Monoclinic SbAuS3 from first principles

This crystal was modelled from InAuS3 (Cc; itself made from Au2O3 by substitution) by replacing In by Sb.

We optimised the atoms and lattice with plane-wave PBE, keeping the symmetry. For comparison we relaxed it with the machine-learned potential PET-MAD-S 1.6+D3(BJ) and r2SCAN.

Computing times, on virtual CPUs of a shared Intel Xeon (Granite Rapids) server
Method | k-points | One run
PBE | 6×6×4 | 2.7 min on 1 CPU
r2SCAN | 6×6×4 | 1.7 min on 1 CPU
PET-MAD-S 1.6+D3(BJ) | n/a | under 1 s on 1 CPU
One run is the wall time to compute the 10-atom cell from scratch, at fixed geometry with those k-points, plus any analysis of its bands, orbitals and charges, which differs between methods.

A machine-learned potential finds that this structure, once disturbed, distorts and gains at least 46 meV per atom. The formation energy's elemental references include the S8 molecule.

The crystal is monoclinic (C2/c). Its primitive cell in POSCAR format:
SbAuS3
1.0
-5.8427 0.7902 2.6347
5.8427 0.7902 2.6347
0 5.9748 -5.6566
S Sb Au
6 2 2
Direct
0.1798 0.446 0.9967
0.446 0.1798 0.4967
0.0866 0.8405 0.85
0.7473 0.4812 0.2033
0.4812 0.7473 0.7033
0.8405 0.0866 0.35
0.4992 0.428 0.85
0.428 0.4992 0.35
0.4636 0.9636 0.1
0.9636 0.4636 0.6

Sb has 6 S at 2.63 to 2.93 Å; Au has 4 S at 2.40 Å.

Property | Method and value
Formation energy (eV/atom) | PBE gives −0.015, PET-MAD-S 1.6+D3(BJ) gives −0.138, r2SCAN gives −0.055
Volume per atom (Å³) | PBE gives 23.62, PET-MAD-S 1.6+D3(BJ) gives 22.48, r2SCAN gives 23.03

It has no band gap in PBE.

At 0 K, PET-MAD-S 1.6+D3(BJ) finds it unstable, with imaginary vibration at the zone centre (down to 36i cm⁻¹).